Crystal record: VSnPtS6 (P3m1)

The starting structure is that of SnS2 (P-3m1), with 1/3 of the Sn replaced by V and 1/3 of the Sn replaced by Pt in one ordered arrangement.

VASP relaxed the cell in r2SCAN+rVV10, with PBE PAW potentials (S, V_sv, Sn_d, Pt), a 500 eV cutoff, Gaussian smearing of 0.1 eV. A copy was also relaxed with rev-vdW-DF2 (VASP).

Computing times, on virtual CPUs of a shared Intel Xeon server
Method | k-points | One run
r2SCAN+rVV10 (VASP) | 10×10×2 | not given
rev-vdW-DF2 (VASP) | 10×10×2 | not given
revTPSS (VASP) | 10×10×2 | not given
TASK (VASP) | 10×10×2 | not given
HSE12s (VASP) | 5×5×1 | not given
PBEsol+DMFT (w2dynamics) | 12×12×2 | 5.4 min on 8 CPUs
One run is the wall time to compute the 9-atom cell from scratch, at fixed geometry with those k-points, plus any analysis of its bands, orbitals and charges, which differs between methods. DMFT's k-points and times are for primitive cells, which can have fewer atoms, and one run covers its bands and all the iterations of its loop.

A machine-learned potential finds that this structure, once disturbed, distorts and gains at least 12 meV per atom. The formation energy's elemental references include the S8 molecule. The spins were started parallel, and another order may lie lower.

data_VSnPtS6
_symmetry_space_group_name_H-M 'P3m1'
_symmetry_Int_Tables_number 156
_cell_length_a 3.52
_cell_length_b 3.52
_cell_length_c 16.694
_cell_angle_alpha 90
_cell_angle_beta 90
_cell_angle_gamma 120
loop_
_atom_site_label
_atom_site_fract_x
_atom_site_fract_y
_atom_site_fract_z
S1 0.3333 0.6667 0.0643
S2 0.6667 0.3333 0.2427
S3 0.3333 0.6667 0.4241
S4 0.6667 0.3333 0.5984
S5 0.3333 0.6667 0.7558
S6 0.6667 0.3333 0.9152
V1 0 0 0.6767
Sn1 0 0 0.3335
Pt1 0 0 0.9894

V has 6 S at 2.42 Å; Sn has 6 S at 2.53 to 2.54 Å; Pt has 6 S at 2.38 to 2.39 Å.

Property | r2SCAN+rVV10 | rev-vdW-DF2
Formation energy (eV/atom) | −0.681 | −0.610
Spin moment per atom (μB) | 0.11 | 0.12
Volume per atom (Å³) | 19.90 | 19.66

It has no band gap in r2SCAN+rVV10. The hybrid HSE06 in the program VASP has no result, as it failed a test of convergence. Dynamical mean-field theory (PBEsol+DMFT in w2dynamics; U = 4.9 eV and J = 0.64 eV on V d; a static U of 3 eV on S p) describes the paramagnet at 600 K. Such results depend on U and J, and some true Mott insulators stay metals. The paramagnet is a metal whose quasiparticles are damped, so its mass enhancement is rough. It has a mass enhancement of 1.9 and unscreened d moments of up to 1.0 μB.